Relaxed structures: Co2NiAl3

One point defect at a time was put into Co2NiAl3: Co-on-Al antisite (next to 6 Co and 2 Ni); Co vacancy; Ni vacancy. The perfect cell has 36 atoms. Its lattice was held, and the atoms relaxed.

A neutral Co-on-Al antisite (next to 6 Co and 2 Ni) in Co2NiAl3 (P-3m1), 36-atom cell, spin-polarized, relaxed in PBE (VASP):
{"group": "P-31m", "cell": {"a": 7.033, "c": 9.944}, "sites": [["Al", "1b", 0, 0, 0.5], ["Al", "2c", "1/3", "2/3", 0], ["Al", "2d", "1/3", "2/3", 0.5], ["Al", "6k", 0, 0.3292, 0.8363], ["Al", "6k", 0, 0.3334, 0.3352], ["Co", "1a", 0, 0, 0], ["Co", "6k", 0, 0.3322, 0.0833], ["Co", "6k", 0, 0.3343, 0.5837], ["Ni", "2e", 0, 0, 0.2531], ["Ni", "4h", "1/3", "2/3", 0.25]]}

A neutral Co vacancy in Co2NiAl3 (P-3m1), 36-atom cell, spin-polarized, relaxed in PBE (VASP):
{"group": "P31m", "cell": {"a": 7.033, "c": 9.944}, "sites": [["Al", "1a", 0, 0, 0.3311], ["Al", "1a", 0, 0, 0.8437], ["Al", "2b", "1/3", "2/3", 0.3354], ["Al", "2b", "1/3", "2/3", 0.8347], ["Al", "3c", 0, 0.3265, 0.1628], ["Al", "3c", 0, 0.3335, 0.6642], ["Al", "3c", 0, 0.6658, 0.5001], ["Al", "3c", 0, 0.6742, 0.0019], ["Co", "1a", 0, 0, 0.5838], ["Co", "2b", "1/3", "2/3", 0.0828], ["Co", "2b", "1/3", "2/3", 0.5839], ["Co", "3c", 0, 0.33, 0.4147], ["Co", "3c", 0, 0.3396, 0.9147], ["Ni", "3c", 0, 0.6598, 0.2517], ["Ni", "3c", 0, 0.6705, 0.7513]]}

A neutral Ni vacancy in Co2NiAl3 (P-3m1), 36-atom cell, spin-polarized, relaxed in PBE (VASP):
{"group": "P-31m", "cell": {"a": 7.033, "c": 9.944}, "sites": [["Al", "2e", 0, 0, 0.24], ["Al", "4h", "1/3", "2/3", 0.2504], ["Al", "6k", 0, 0.3203, 0.0816], ["Al", "6k", 0, 0.3343, 0.5849], ["Co", "6k", 0, 0.3295, 0.3325], ["Co", "6k", 0, 0.3427, 0.8319], ["Ni", "1b", 0, 0, 0.5], ["Ni", "2c", "1/3", "2/3", 0], ["Ni", "2d", "1/3", "2/3", 0.5]]}
